Computed properties of Ag4CuBr5 (R3m)

This crystal was modelled from Li4CuBr5 (R3m) by replacing Li by Ag.

We optimised the atoms and lattice with plane-wave HSE06 in VASP, keeping the symmetry. For comparison we relaxed it with r2SCAN (VASP) and the machine-learned potential PET-MAD-S 1.6.

Computing times, on virtual CPUs of a shared Intel Xeon server
Method | k-points | One run
HSE06 (VASP) | 3×3×3 | 8.3 min on 16 CPUs
r2SCAN (VASP) | 6×6×6 | 3.6 min on 12 CPUs
MS2 (VASP) | 6×6×6 | 39 min on 4 CPUs
HSE12 (VASP) | 3×3×3 | 4.3 min on 16 CPUs
PET-MAD-S 1.6 | n/a | under 1 s on 1 CPU
One run is the wall time to compute the 10-atom cell from scratch, at fixed geometry with those k-points, plus any analysis of its bands, orbitals and charges, which differs between methods. Semilocal runs correct the energies, forces and stresses of HSE06 (VASP) for a coarse k-mesh, and a single run's time leaves them out.

The formation energy's elemental references include the Br2 molecule. The HSE06 k-mesh is coarse, which can put its gap about 0.1 eV off.

Property | HSE06 | r2SCAN | PET-MAD-S 1.6
Band gap (eV) | 2.06 | 0.70 | n/a
Formation energy (eV/atom) | −0.549 | −0.484 | −0.480
Volume per atom (Å³) | 29.47 | 28.45 | 28.46
Harmonic-mean electron mass (m_e) | n/a | 0.220 | n/a

In HSE06 the gap is direct; the valence edge is mainly Cu d and Br p. Local-orbital LDA in the program SIESTA disagrees on the volume per atom, giving 25.53 Å³.

At 0 K, PET-MAD-S 1.6 finds a vibration that is very soft or unstable.

{"space_group": "R3m (No. 160, hexagonal axes)", "abc_angstrom": [4.329, 4.329, 54.474], "angles": [90, 90, 120], "sites": [["Ag", "3a", 0, 0, 0.9985], ["Ag", "3a", 0, 0, 0.8031], ["Ag", "3a", 0, 0, 0.5961], ["Ag", "3a", 0, 0, 0.4008], ["Cu", "3a", 0, 0, 0.2013], ["Br", "3a", 0, 0, 0.949], ["Br", "3a", 0, 0, 0.7535], ["Br", "3a", 0, 0, 0.5466], ["Br", "3a", 0, 0, 0.3513], ["Br", "3a", 0, 0, 0.1557]]}